RbYO2 (P63/mmc)

RbYO2 was built from CsYO2 (P63/mmc) by replacing Cs by Rb.

How was it computed?
r2SCAN: meta-GGA DFT (VASP), gave the structure
HSE06: hybrid DFT (Quantum ESPRESSO), at the r2SCAN geometry

Computing times, on virtual CPUs of a shared AMD EPYC server
Method | k-points | One run
r2SCAN (VASP) | 8×8×2 | not given
LAK (VASP) | 8×8×2 | not given
HSE06 (Quantum ESPRESSO) | 5×5×1 | 4.6 min on 12 CPUs
RS-DDH (VASP) | 5×5×1 | not given
HSE06+BSE (VASP) | 8×8×2 | not given
One run is the wall time to compute the 8-atom cell from scratch, at fixed geometry with those k-points, plus any analysis of its bands, orbitals and charges, which differs between methods. One run of RS-DDH (VASP) leaves out the run for its permittivity. The time of a method with +BSE in its name includes its semilocal bands and screening, but not the run whose gap it borrows.

For the thermal conductivity, force constants were fitted to randomly displaced supercells, with k-meshes of their own, for the phonons' Boltzmann equation with three-phonon, four-phonon and isotope scattering. The crystal is perfect, ordered and at its 0 K volume, and conduction and scattering by electrons are left out. With r2SCAN or PBEsol, half of about 90 measured crystals came within a fifth and nine in ten within a factor of 2, not counting the softest and most anharmonic, for which no value is given. Where no program gave Born charges under r2SCAN, PBEsol's were used, which in eleven tests changed a value by up to 4%. A learned potential lacks long-range dipole forces, and is typically 10 to 25% from DFT.

Where are the atoms?
The crystal is hexagonal (P63/mmc). Its primitive cell in POSCAR format:
RbYO2
1.0
3.4813 0 0
-1.7406 3.0149 0
0 0 13.0122
O Y Rb
4 2 2
Direct
0.3333 0.6667 0.588
0.6667 0.3333 0.412
0.6667 0.3333 0.088
0.3333 0.6667 0.912
0 0 0
0 0 0.5
0.3333 0.6667 0.25
0.6667 0.3333 0.75

What does the calculation predict?
Method | Band gap (eV) | Formation energy (eV/atom) | Volume per atom (Å³) | Mean lattice thermal conductivity at 300 K (W/(m K))
r2SCAN | 4.38 | −3.012 | 17.07 | 8.68
HSE06 | 5.34 | n/a | n/a | n/a

In r2SCAN the gap is indirect; the valence edge is mainly O p; the conduction edge is mainly Y d and Rb d. The machine-learned potential PET-OMat-S disagrees on the mean lattice thermal conductivity at 300 K, giving 6.05 W/(m K). TM in the program VASP has no result, as it failed a test of convergence. Excitons were added by the Bethe-Salpeter equation (HSE06+BSE, in VASP), on PBEsol bands moved rigidly to the gap of HSE06. The equation's k-mesh and limited bands can put its refractive index 5% off, or 10% near the absorption edge. HSE06's gap is often 1 to 3 eV too narrow in a wide-gap crystal, and about 1 eV in a thin film, which puts the excitons too low by as much, and an index up to 15% too high. In HSE06+BSE, the mean refractive index at 589 nm is 2.01.

What is known of its stability?
At 0 K, r2SCAN finds no imaginary vibration at the zone centre.